KLaAl2Ge2 (Pmm2)

This crystal was derived from CsLaAl2Ge2 (Pmm2; itself made from BaAlSi by substitution) by replacing Cs by K.

Method
Structure relaxed by PBE in the program VASP. Relaxed separately: the machine-learned potential PET-MAD-S 1.6.

Computing times, on virtual CPUs of a shared server
Method | k-points | One run
PBE (VASP) | 9×8×5 | 3.5 min on 2 CPUs
r2SCAN (VASP) | 9×8×5 | 4.3 min on 4 CPUs
PET-MAD-S 1.6 | n/a | under 1 s on 1 CPU
One run is the wall time to compute the 6-atom cell from scratch, at fixed geometry with those k-points, plus any analysis of its bands, orbitals and charges, which differs between methods.

A machine-learned potential finds that this structure, once disturbed, distorts and gains at least 9 meV per atom. The density of states is a broadened average over interpolated bands, and can be 20% or more from the value at the Fermi level itself.

Properties
Property | PBE | PET-MAD-S 1.6
Formation energy (eV/atom) | −0.326 | −0.432
Volume per atom (Å³) | 25.53 | 25.09
Bulk modulus (GPa) | n/a | 56
Density of states at E_F (states/eV per atom) | 0.43 | n/a

It has no band gap in PBE.

Stability
At 0 K, PET-MAD-S 1.6 finds it unstable, with imaginary vibration in a supercell of 24 atoms (down to 63i cm⁻¹).

Structure
The crystal is orthorhombic (Pmm2). Its primitive cell in fractional coordinates:
a, b, c = 4.327, 4.722, 7.498 Å; α, β, γ = 90°, 90°, 90°
Al 0 0.5 0.3347
Al 0.5 0.5 0.8328
Ge 0.5 0.5 0.1758
Ge 0 0.5 0.6608
K 0 0 0.0019
La 0.5 0 0.4939